Relaxed structures: K2SrZn2S4

In K2SrZn2S4, every Zn atom was replaced by Mg or Cd. Each began in the structure of K2SrZn2S4, and the atoms and the lattice relaxed within its symmetry.

K2SrZn2S4 (C2/m), relaxed in r2SCAN+SOC:
{"group": "C2/m", "cell": {"a": 15.73, "b": 4.026, "c": 7.953, "beta": 113.78}, "sites": [["K", "4i", 0.1212, 0, 0.5569], ["S", "4i", 0.024, 0.5, 0.7555], ["S", "4i", 0.2131, 0, 0.1603], ["Sr", "2a", 0, 0, 0], ["Zn", "4i", 0.1723, 0.5, 0.9706]]}

K2SrMg2S4 (C2/m), relaxed in PBEsol:
{"group": "C2/m", "cell": {"a": 15.878, "b": 4.135, "c": 7.724, "beta": 110.95}, "sites": [["K", "4i", 0.1181, 0, 0.5392], ["Mg", "4i", 0.1733, 0.5, 0.9769], ["S", "4i", 0.024, 0.5, 0.7555], ["S", "4i", 0.2097, 0, 0.1694], ["Sr", "2a", 0, 0, 0]]}

K2SrMg2S4 (C2/m), relaxed in r2SCAN:
{"group": "C2/m", "cell": {"a": 16.065, "b": 4.162, "c": 7.868, "beta": 112.05}, "sites": [["K", "4i", 0.1177, 0, 0.5411], ["Mg", "4i", 0.1736, 0.5, 0.9763], ["S", "4i", 0.0238, 0.5, 0.7579], ["S", "4i", 0.2112, 0, 0.1655], ["Sr", "2a", 0, 0, 0]]}

K2SrCd2S4 (C2/m), relaxed in r2SCAN+SOC:
{"group": "C2/m", "cell": {"a": 16.088, "b": 4.219, "c": 7.839, "beta": 110.67}, "sites": [["Cd", "4i", 0.1712, 0.5, 0.9799], ["K", "4i", 0.1201, 0, 0.5438], ["S", "4i", 0.0194, 0.5, 0.7519], ["S", "4i", 0.2101, 0, 0.1865], ["Sr", "2a", 0, 0, 0]]}

K2SrCd2S4 (C2/m), held on the lattice of K2SrZn2S4, relaxed in HSE06:
{"group": "C2/m", "cell": {"a": 15.836, "b": 4.042, "c": 8.028, "beta": 114.22}, "sites": [["Cd", "4i", 0.1701, 0.5, 0.973], ["K", "4i", 0.1211, 0, 0.5472], ["S", "4i", 0.0105, 0.5, 0.7464], ["S", "4i", 0.2145, 0, 0.1893], ["Sr", "2a", 0, 0, 0]]}

K2SrCd2S4 (C2/m), held on the lattice of K2SrZn2S4, relaxed in PBEsol:
{"group": "C2/m", "cell": {"a": 15.547, "b": 3.982, "c": 7.837, "beta": 113.24}, "sites": [["Cd", "4i", 0.1711, 0.5, 0.9753], ["K", "4i", 0.1216, 0, 0.548], ["S", "4i", 0.0124, 0.5, 0.7427], ["S", "4i", 0.2133, 0, 0.1965], ["Sr", "2a", 0, 0, 0]]}

K2SrCd2S4 (C2/m), held on the lattice of K2SrZn2S4, relaxed in r2SCAN:
{"group": "C2/m", "cell": {"a": 15.73, "b": 4.026, "c": 7.952, "beta": 113.76}, "sites": [["Cd", "4i", 0.1708, 0.5, 0.9748], ["K", "4i", 0.1215, 0, 0.5471], ["S", "4i", 0.0118, 0.5, 0.7444], ["S", "4i", 0.2142, 0, 0.1943], ["Sr", "2a", 0, 0, 0]]}
